Relaxed structures: SrMnP

In SrMnP, one Mn atom in 8 was replaced by Cr, Fe or Re. All runs used one cell of 24 atoms, in which the atoms and the lattice relaxed.

SrMnP (P4/nmm), spin-polarized, relaxed in r2SCAN:
{"group": "P4/nmm", "origin": 2, "cell": {"a": 3.777, "c": 9.484}, "sites": [["Mn", "2a", 0.25, 0.75, 0], ["P", "2c", 0.25, 0.25, 0.8565], ["Sr", "2c", 0.25, 0.25, 0.2992]]}

SrMnP (P4/nmm), spin-polarized, relaxed in r2SCAN+rVV10:
{"group": "P4/nmm", "origin": 2, "cell": {"a": 3.765, "c": 9.391}, "sites": [["Mn", "2a", 0.25, 0.75, 0], ["P", "2c", 0.25, 0.25, 0.8551], ["Sr", "2c", 0.25, 0.25, 0.3017]]}

Cr substituting for Mn in SrMnP (P4/nmm), 1 in 8, spin-polarized, relaxed in r2SCAN:
{"group": "I-4m2", "cell": {"a": 7.6, "c": 18.948}, "sites": [["Cr", "2a", 0, 0, 0], ["Mn", "2b", 0, 0, 0.5], ["Mn", "4f", 0, 0.5, 0.5005], ["Mn", "8g", 0.2467, 0.2467, 0.5], ["P", "8i", 0, 0.2487, 0.0711], ["P", "8i", 0, 0.2491, 0.5729], ["Sr", "8i", 0, 0.2506, 0.3501], ["Sr", "8i", 0, 0.2509, 0.8495]]}

Cr substituting for Mn in SrMnP (P4/nmm), 1 in 8, spin-polarized, relaxed in PBEsol:
{"group": "I-4m2", "cell": {"a": 7.518, "c": 18.34}, "sites": [["Cr", "2a", 0, 0, 0], ["Mn", "2b", 0, 0, 0.5], ["Mn", "4f", 0, 0.5, 0.5008], ["Mn", "8g", 0.2482, 0.2482, 0.5], ["P", "8i", 0, 0.2491, 0.5703], ["P", "8i", 0, 0.2507, 0.07], ["Sr", "8i", 0, 0.2502, 0.3488], ["Sr", "8i", 0, 0.2504, 0.8487]]}

Cr substituting for Mn in SrMnP (P4/nmm), 1 in 8, spin-polarized, relaxed in r2SCAN+rVV10:
{"group": "I-4m2", "cell": {"a": 7.576, "c": 18.778}, "sites": [["Cr", "2a", 0, 0, 0], ["Mn", "2b", 0, 0, 0.5], ["Mn", "4f", 0, 0.5, 0.5006], ["Mn", "8g", 0.2467, 0.2467, 0.5], ["P", "8i", 0, 0.2483, 0.0714], ["P", "8i", 0, 0.2493, 0.5734], ["Sr", "8i", 0, 0.2507, 0.8489], ["Sr", "8i", 0, 0.2509, 0.3495]]}

Fe substituting for Mn in SrMnP (P4/nmm), 1 in 8, spin-polarized, relaxed in r2SCAN (doubtful):
{"group": "I-4m2", "cell": {"a": 7.664, "c": 18.868}, "sites": [["Fe", "2a", 0, 0, 0], ["Mn", "2b", 0, 0, 0.5], ["Mn", "4f", 0, 0.5, 0.5017], ["Mn", "8g", 0.2439, 0.2439, 0.5], ["P", "8i", 0, 0.246, 0.0693], ["P", "8i", 0, 0.2476, 0.5742], ["Sr", "8i", 0, 0.2499, 0.85], ["Sr", "8i", 0, 0.2511, 0.3503]]}

Fe substituting for Mn in SrMnP (P4/nmm), 1 in 8, spin-polarized, relaxed in PBEsol:
{"group": "I-4m2", "cell": {"a": 7.508, "c": 18.229}, "sites": [["Fe", "2a", 0, 0, 0], ["Mn", "2b", 0, 0, 0.5], ["Mn", "4f", 0, 0.5, 0.5001], ["Mn", "8g", 0.248, 0.248, 0.5], ["P", "8i", 0, 0.2473, 0.0672], ["P", "8i", 0, 0.2509, 0.5705], ["Sr", "8i", 0, 0.2488, 0.849], ["Sr", "8i", 0, 0.2515, 0.3489]]}

Fe substituting for Mn in SrMnP (P4/nmm), 1 in 8, spin-polarized, relaxed in r2SCAN+rVV10 (doubtful):
{"group": "I-4m2", "cell": {"a": 8.004, "c": 18.249}, "sites": [["Fe", "2a", 0, 0, 0], ["Mn", "2b", 0, 0, 0.5], ["Mn", "4f", 0, 0.5, 0.0014], ["Mn", "8g", 0.2414, 0.2414, 0], ["P", "8i", 0, 0.2463, 0.0826], ["P", "8i", 0, 0.2504, 0.5798], ["Sr", "8i", 0, 0.2492, 0.8481], ["Sr", "8i", 0, 0.2499, 0.3486]]}

Fe substituting for Mn in SrMnP (P4/nmm), 1 in 8, spin-polarized, relaxed in HSE06 (doubtful):
{"group": "I-4m2", "cell": {"a": 8.115, "c": 18.636}, "sites": [["Fe", "2a", 0, 0, 0], ["Mn", "2b", 0, 0, 0.5], ["Mn", "4f", 0, 0.5, 0.0021], ["Mn", "8g", 0.2379, 0.2379, 0], ["P", "8i", 0, 0.2489, 0.0865], ["P", "8i", 0, 0.2504, 0.5808], ["Sr", "8i", 0, 0.2481, 0.8494], ["Sr", "8i", 0, 0.2487, 0.3497]]}

Re substituting for Mn in SrMnP (P4/nmm), 1 in 8, spin-polarized, relaxed in PBEsol:
{"group": "I-4m2", "cell": {"a": 7.541, "c": 18.391}, "sites": [["Mn", "2b", 0, 0, 0.5], ["Mn", "4f", 0, 0.5, 0.5019], ["Mn", "8g", 0.2465, 0.2465, 0.5], ["P", "8i", 0, 0.2485, 0.5709], ["P", "8i", 0, 0.2571, 0.0711], ["Re", "2a", 0, 0, 0], ["Sr", "8i", 0, 0.2489, 0.3484], ["Sr", "8i", 0, 0.251, 0.8481]]}

Re substituting for Mn in SrMnP (P4/nmm), 1 in 8, spin-polarized, relaxed in r2SCAN+rVV10 (doubtful):
{"group": "I-4m2", "cell": {"a": 7.862, "c": 18.75}, "sites": [["Mn", "2b", 0, 0, 0.5], ["Mn", "4f", 0, 0.5, 0.5], ["Mn", "8g", 0.2477, 0.2477, 0], ["P", "8i", 0, 0.2444, 0.0759], ["P", "8i", 0, 0.247, 0.5763], ["Re", "2a", 0, 0, 0], ["Sr", "8i", 0, 0.2486, 0.3478], ["Sr", "8i", 0, 0.2507, 0.8475]]}
